Relaxed structures: AuSn4

Films of AuSn4 with (100) faces were cut to different thicknesses. Each has the bulk's composition, and bare surfaces. The in-plane lattice was held at the bulk's, and all atoms relaxed.

The (100) surface of AuSn4 (Ccce), 6.6 Å film, relaxed in r2SCAN:
20
Lattice="6.4876 0 0 0 11.9142 0 0 0 18.4314" pbc="T T F"
Sn 5.045 1.581 6.951
Sn 1.801 4.184 6.951
Sn 4.686 7.538 6.951
Sn 1.443 10.141 6.951
Au 0 5.861 8.104
Au 3.244 11.818 8.104
Sn 1.174 1.612 8.282
Sn 4.417 4.153 8.282
Sn 2.07 7.569 8.282
Sn 5.314 10.11 8.282
Sn 4.417 1.612 10.15
Sn 1.174 4.153 10.15
Sn 5.314 7.569 10.15
Sn 2.07 10.11 10.15
Au 3.244 5.861 10.327
Au 0 11.818 10.327
Sn 1.801 1.581 11.48
Sn 5.045 4.184 11.48
Sn 1.443 7.538 11.48
Sn 4.686 10.141 11.48

The (100) surface of AuSn4 (Ccce), 6.6 Å film, relaxed in PBEsol:
20
Lattice="6.4488 0 0 0 11.7467 0 0 0 18.4314" pbc="T T F"
Sn 5.013 1.578 6.938
Sn 1.789 4.107 6.938
Sn 4.66 7.451 6.938
Sn 1.436 9.98 6.938
Au 0 5.779 8.062
Au 3.224 11.652 8.062
Sn 1.139 1.56 8.311
Sn 4.363 4.125 8.311
Sn 2.085 7.433 8.311
Sn 5.31 9.998 8.311
Sn 4.363 1.56 10.12
Sn 1.139 4.125 10.12
Sn 5.31 7.433 10.12
Sn 2.085 9.998 10.12
Au 3.224 5.779 10.369
Au 0 11.652 10.369
Sn 1.789 1.578 11.493
Sn 5.013 4.107 11.493
Sn 1.436 7.451 11.493
Sn 4.66 9.98 11.493

The (100) surface of AuSn4 (Ccce), 9.8 Å film, relaxed in r2SCAN:
30
Lattice="6.4876 0 0 0 11.9142 0 0 0 21.7106" pbc="T T F"
Sn 5.334 0.896 6.355
Sn 2.091 4.869 6.355
Sn 4.397 6.853 6.355
Sn 1.153 10.826 6.355
Au 0 5.861 7.865
Au 3.244 11.818 7.865
Sn 0.965 1.381 8.448
Sn 4.209 4.385 8.448
Sn 2.279 7.338 8.448
Sn 5.523 10.342 8.448
Sn 4.564 1.617 9.622
Sn 1.321 4.148 9.622
Sn 5.167 7.574 9.622
Sn 1.923 10.105 9.622
Au 3.244 5.861 10.855
Au 0 11.818 10.855
Sn 1.923 1.617 12.089
Sn 5.167 4.148 12.089
Sn 1.321 7.574 12.089
Sn 4.564 10.105 12.089
Sn 5.523 1.381 13.263
Sn 2.279 4.385 13.263
Sn 4.209 7.338 13.263
Sn 0.965 10.342 13.263
Au 0 5.861 13.846
Au 3.244 11.818 13.846
Sn 1.153 0.896 15.356
Sn 4.397 4.869 15.356
Sn 2.091 6.853 15.356
Sn 5.334 10.826 15.356

The (100) surface of AuSn4 (Ccce), 9.8 Å film, relaxed in PBEsol:
30
Lattice="6.4488 0 0 0 11.7467 0 0 0 21.7106" pbc="T T F"
Sn 5.337 0.947 6.446
Sn 2.113 4.738 6.446
Sn 4.336 6.82 6.446
Sn 1.111 10.611 6.446
Au 0 5.779 7.808
Au 3.224 11.652 7.808
Sn 0.971 1.391 8.526
Sn 4.195 4.294 8.526
Sn 2.254 7.264 8.526
Sn 5.478 10.167 8.526
Sn 4.405 1.5 9.773
Sn 1.181 4.184 9.773
Sn 5.268 7.374 9.773
Sn 2.044 10.058 9.773
Au 3.224 5.779 10.855
Au 0 11.652 10.855
Sn 2.044 1.5 11.938
Sn 5.268 4.184 11.938
Sn 1.181 7.374 11.938
Sn 4.405 10.058 11.938
Sn 5.478 1.391 13.184
Sn 2.254 4.294 13.184
Sn 4.195 7.264 13.184
Sn 0.971 10.167 13.184
Au 0 5.779 13.903
Au 3.224 11.652 13.903
Sn 1.111 0.947 15.265
Sn 4.336 4.738 15.265
Sn 2.113 6.82 15.265
Sn 5.337 10.611 15.265

The (100) surface of AuSn4 (Ccce), 13.1 Å film, relaxed in r2SCAN:
40
Lattice="6.4876 0 0 0 11.9142 0 0 0 24.9899" pbc="T T F"
Sn 5.357 0.924 6.435
Sn 2.114 4.842 6.435
Sn 4.374 6.881 6.435
Sn 1.13 10.799 6.435
Au 0 5.861 7.877
Au 3.244 11.818 7.877
Sn 0.969 1.419 8.508
Sn 4.213 4.346 8.508
Sn 2.275 7.376 8.508
Sn 5.519 10.303 8.508
Sn 4.51 1.546 9.741
Sn 1.266 4.219 9.741
Sn 5.222 7.503 9.741
Sn 1.978 10.176 9.741
Au 3.244 5.861 10.923
Au 0 11.818 10.923
Sn 2.19 1.458 11.894
Sn 5.434 4.307 11.894
Sn 1.054 7.415 11.894
Sn 4.298 10.265 11.894
Sn 5.434 1.458 13.096
Sn 2.19 4.307 13.096
Sn 4.298 7.415 13.096
Sn 1.054 10.265 13.096
Au 0 5.861 14.067
Au 3.244 11.818 14.067
Sn 1.266 1.546 15.249
Sn 4.51 4.219 15.249
Sn 1.978 7.503 15.249
Sn 5.222 10.176 15.249
Sn 4.213 1.419 16.482
Sn 0.969 4.346 16.482
Sn 5.519 7.376 16.482
Sn 2.275 10.303 16.482
Au 3.244 5.861 17.112
Au 0 11.818 17.112
Sn 2.114 0.924 18.554
Sn 5.357 4.842 18.554
Sn 1.13 6.881 18.554
Sn 4.374 10.799 18.554

The (100) surface of AuSn4 (Ccce), 13.1 Å film, relaxed in PBEsol:
40
Lattice="6.4488 0 0 0 11.7467 0 0 0 24.9899" pbc="T T F"
Sn 5.33 0.963 6.479
Sn 2.106 4.721 6.479
Sn 4.343 6.837 6.479
Sn 1.119 10.594 6.479
Au 0 5.779 7.855
Au 3.224 11.652 7.855
Sn 0.992 1.413 8.529
Sn 4.216 4.271 8.529
Sn 2.233 7.287 8.529
Sn 5.457 10.144 8.529
Sn 4.465 1.51 9.769
Sn 1.241 4.175 9.769
Sn 5.208 7.383 9.769
Sn 1.984 10.048 9.769
Au 3.224 5.779 10.922
Au 0 11.652 10.922
Sn 2.182 1.429 11.872
Sn 5.406 4.256 11.872
Sn 1.043 7.302 11.872
Sn 4.267 10.129 11.872
Sn 5.406 1.429 13.118
Sn 2.182 4.256 13.118
Sn 4.267 7.302 13.118
Sn 1.043 10.129 13.118
Au 0 5.779 14.068
Au 3.224 11.652 14.068
Sn 1.241 1.51 15.221
Sn 4.465 4.175 15.221
Sn 1.984 7.383 15.221
Sn 5.208 10.048 15.221
Sn 4.216 1.413 16.461
Sn 0.992 4.271 16.461
Sn 5.457 7.287 16.461
Sn 2.233 10.144 16.461
Au 3.224 5.779 17.135
Au 0 11.652 17.135
Sn 2.106 0.963 18.511
Sn 5.33 4.721 18.511
Sn 1.119 6.837 18.511
Sn 4.343 10.594 18.511
